Relaxed structures: Mg4CdZnSe6

One point defect at a time was put into Mg4CdZnSe6: Se vacancy (site 2 of 4); Cd vacancy; Cu interstitial. The perfect cell has 48 atoms. Its lattice was held, and the atoms relaxed.

A neutral Se vacancy (site 2 of 4) in Mg4CdZnSe6 (P2/m), 48-atom cell, relaxed in r2SCAN:
47
Lattice="6.7308 -7.7665 0.006 6.7308 7.7665 0.006 -6.7224 0 9.4878" pbc="T T T"
Cd 6.708 -3.934 0.012
Cd 6.684 0 0.023
Cd 6.708 3.934 0.012
Zn 10.209 -1.792 0.069
Zn 10.209 1.792 0.069
Zn 3.417 -2.177 0.16
Zn 3.417 2.177 0.16
Se 4.448 -3.95 1.637
Se 7.909 -1.963 1.606
Se 1.238 -1.898 1.555
Se 4.431 0 1.607
Se 1.238 1.898 1.555
Se 7.909 1.963 1.606
Se 4.448 3.95 1.637
Se 11.136 0 1.653
Mg 5.603 -5.889 3.169
Mg 2.203 -3.855 3.175
Mg 5.599 -1.927 3.161
Mg 2.247 0 3.176
Mg 8.972 0 3.18
Mg 5.599 1.927 3.161
Mg 2.203 3.855 3.175
Mg 5.603 5.889 3.169
Se 6.682 -3.935 4.74
Se 3.344 -1.939 4.746
Se 3.344 1.939 4.746
Se 6.682 3.935 4.74
Se 3.307 -5.844 4.809
Se -0.004 0 4.79
Se 6.72 0 4.785
Se 3.307 5.844 4.809
Mg 1.04 -5.757 6.304
Mg 4.432 -3.858 6.347
Mg 1.147 -1.959 6.349
Mg -2.249 0 6.271
Mg 4.466 0 6.339
Mg 1.147 1.959 6.349
Mg 4.432 3.858 6.347
Mg 1.04 5.757 6.304
Se 2.194 -3.915 7.898
Se -1.397 -1.903 7.948
Se 5.464 -1.949 7.899
Se 2.229 0 7.936
Se -1.397 1.903 7.948
Se 5.464 1.949 7.899
Se 2.194 3.915 7.898
Cd -5.4 0 8.667

A neutral Se vacancy (site 2 of 4) in Mg4CdZnSe6 (P2/m), 48-atom cell, relaxed in PBEsol:
47
Lattice="6.6913 -7.7248 0.0064 6.6913 7.7248 0.0064 -6.6822 0 9.426" pbc="T T T"
Cd 6.667 -3.912 0.012
Zn 10.101 -1.843 0.042
Cd 6.654 0 0.016
Zn 10.101 1.843 0.042
Cd 6.667 3.912 0.012
Zn 3.405 -2.111 0.176
Zn 3.405 2.111 0.176
Se 1.212 -1.872 1.525
Se 1.212 1.872 1.525
Se 4.411 -3.932 1.615
Se 7.849 -1.955 1.583
Se 4.377 0 1.562
Se 11.048 0 1.596
Se 7.849 1.955 1.583
Se 4.411 3.932 1.615
Mg 5.555 -5.877 3.134
Mg 2.186 -3.824 3.15
Mg 5.57 -1.924 3.139
Mg 5.57 1.924 3.139
Mg 2.186 3.824 3.15
Mg 5.555 5.877 3.134
Mg 2.213 0 3.176
Mg 8.927 0 3.153
Se 6.648 -3.925 4.704
Se 3.327 -1.924 4.714
Se 6.688 0 4.742
Se 3.327 1.924 4.714
Se 6.648 3.925 4.704
Se 3.284 -5.8 4.782
Se -0.017 0 4.773
Se 3.284 5.8 4.782
Mg 1.04 -5.715 6.277
Mg 4.432 -3.824 6.303
Mg 1.124 -1.942 6.327
Mg -2.285 0 6.26
Mg 4.456 0 6.287
Mg 1.124 1.942 6.327
Mg 4.432 3.824 6.303
Mg 1.04 5.715 6.277
Se 2.229 -3.855 7.892
Se -1.374 -1.896 7.905
Se 5.479 -1.923 7.859
Se 2.245 0 7.898
Se -1.374 1.896 7.905
Se 5.479 1.923 7.859
Se 2.229 3.855 7.892
Cd -5.35 0 8.619

A neutral Cd vacancy in Mg4CdZnSe6 (P2/m), 48-atom cell, relaxed in r2SCAN:
{"group": "C2/m", "cell": {"a": 13.462, "b": 15.533, "c": 11.628, "beta": 125.27}, "sites": [["Cd", "2b", 0, 0.5, 0], ["Cd", "4g", 0, 0.2493, 0], ["Mg", "4i", 0.1663, 0, 0.6653], ["Mg", "4i", 0.1689, 0.5, 0.6653], ["Mg", "8j", 0.0801, 0.1241, 0.33], ["Mg", "8j", 0.0814, 0.3747, 0.3323], ["Mg", "8j", 0.1681, 0.2504, 0.6655], ["Se", "4f", 0.25, 0.25, 0.5], ["Se", "4h", 0, 0.1258, 0.5], ["Se", "4h", 0, 0.3756, 0.5], ["Se", "4i", 0.0935, 0, 0.8327], ["Se", "4i", 0.0958, 0.5, 0.8383], ["Se", "4i", 0.2489, 0, 0.4987], ["Se", "8j", 0.0935, 0.2474, 0.8372], ["Se", "8j", 0.1659, 0.3753, 0.1742], ["Se", "8j", 0.1719, 0.1268, 0.1751], ["Zn", "8j", 0.2303, 0.1193, 0.0044]]}

A neutral Cd vacancy in Mg4CdZnSe6 (P2/m), 48-atom cell, relaxed in PBEsol:
{"group": "C2/m", "cell": {"a": 13.383, "b": 15.45, "c": 11.554, "beta": 125.28}, "sites": [["Cd", "2b", 0, 0.5, 0], ["Cd", "4g", 0, 0.2465, 0], ["Mg", "4i", 0.1629, 0, 0.665], ["Mg", "4i", 0.1683, 0.5, 0.6646], ["Mg", "8j", 0.0803, 0.1236, 0.3274], ["Mg", "8j", 0.0827, 0.3748, 0.3311], ["Mg", "8j", 0.1666, 0.2517, 0.6645], ["Se", "4f", 0.25, 0.25, 0.5], ["Se", "4h", 0, 0.1269, 0.5], ["Se", "4h", 0, 0.3764, 0.5], ["Se", "4i", 0.0906, 0.5, 0.8362], ["Se", "4i", 0.0927, 0, 0.8359], ["Se", "4i", 0.2488, 0, 0.5011], ["Se", "8j", 0.0913, 0.2499, 0.8379], ["Se", "8j", 0.1699, 0.3746, 0.1671], ["Se", "8j", 0.1745, 0.1261, 0.1714], ["Zn", "8j", 0.2405, 0.1213, 0.0007]]}

A neutral Cu interstitial in Mg4CdZnSe6 (P2/m), 48-atom cell, relaxed in r2SCAN:
49
Lattice="6.7308 -7.7665 0.006 6.7308 7.7665 0.006 -6.7224 0 9.4878" pbc="T T T"
Cu 5.272 5.785 0.645
Se 4.431 -3.907 1.565
Se 1.124 -1.981 1.602
Se 7.913 -1.981 1.646
Se 4.431 -0.056 1.565
Se 11.191 0.059 1.628
Se 1.217 1.932 1.63
Se 7.947 1.872 1.636
Se 4.46 3.745 1.622
Mg 5.674 -5.835 3.162
Mg 2.263 -3.934 3.172
Mg 5.587 -1.981 3.157
Mg 9.014 -0.055 3.203
Mg 2.263 -0.028 3.172
Mg 5.674 1.872 3.162
Mg 2.283 3.859 3.197
Mg 5.689 5.785 3.337
Se 3.404 -5.86 4.74
Se 3.371 -1.981 4.724
Se 6.77 -0.06 4.733
Se 3.404 1.898 4.74
Se 0.039 3.864 4.727
Se 3.418 5.785 4.745
Se 0.054 -3.945 4.761
Se 0.054 -0.018 4.761
Mg 1.163 -5.912 6.308
Mg 4.512 -3.925 6.286
Mg 1.162 -1.981 6.32
Mg -2.188 -0.03 6.28
Mg 4.512 -0.038 6.286
Mg 1.163 1.95 6.308
Mg 4.542 3.834 6.286
Mg 1.21 5.785 6.352
Se -1.113 -1.981 7.846
Se 5.649 -1.981 7.755
Se -1.135 1.911 7.84
Se 5.596 1.893 7.846
Se 2.329 -3.953 7.9
Se -4.34 -0.034 7.896
Se 2.329 -0.009 7.9
Se 2.391 3.838 7.902
Zn 2.925 -1.981 9.323
Cd -6.572 0.1 9.421
Cd 0.159 3.704 9.427
Cd -0.009 -3.938 9.489
Zn -3.272 -1.981 9.469
Cd -0.009 -0.025 9.489
Zn -3.28 1.929 9.486
Zn 3.451 1.875 9.492

A neutral Cu interstitial in Mg4CdZnSe6 (P2/m), 48-atom cell, relaxed in PBEsol:
49
Lattice="6.6913 -7.7248 0.0064 6.6913 7.7248 0.0064 -6.6822 0 9.426" pbc="T T T"
Cu 5.309 5.754 0.659
Se 4.402 -3.89 1.539
Se 4.402 -0.051 1.539
Se 1.13 -1.971 1.569
Se 7.87 -1.971 1.62
Se 11.12 0.054 1.609
Se 1.221 1.925 1.598
Se 7.912 1.859 1.605
Se 4.429 3.73 1.602
Mg 5.644 -5.803 3.133
Mg 2.247 -3.914 3.15
Mg 5.553 -1.971 3.125
Mg 2.247 -0.027 3.15
Mg 5.644 1.861 3.133
Mg 8.955 -0.06 3.185
Mg 2.264 3.844 3.179
Mg 5.652 5.754 3.318
Se 3.381 -5.834 4.705
Se 0.058 -3.927 4.733
Se 3.346 -1.971 4.691
Se 6.726 -0.063 4.705
Se 0.058 -0.014 4.733
Se 3.381 1.892 4.705
Se 0.035 3.847 4.698
Se 3.392 5.754 4.72
Mg 4.477 -3.909 6.239
Mg -2.175 -0.032 6.233
Mg 4.477 -0.033 6.239
Mg 4.517 3.816 6.239
Mg 1.154 -5.885 6.279
Mg 1.156 -1.971 6.3
Mg 1.154 1.944 6.279
Mg 1.2 5.754 6.323
Se 5.599 -1.971 7.706
Se -1.12 -1.971 7.811
Se -1.142 1.897 7.805
Se 5.549 1.887 7.811
Se 2.318 -3.936 7.867
Se -4.309 -0.035 7.861
Se 2.318 -0.006 7.867
Se 2.382 3.819 7.868
Zn 2.966 -1.971 9.277
Cd 0.153 -7.614 9.356
Cd -0.004 -3.908 9.424
Zn -3.27 -1.971 9.416
Cd -0.004 -0.033 9.424
Zn -3.269 1.916 9.423
Zn 3.423 1.868 9.43
Cd 0.153 3.673 9.356
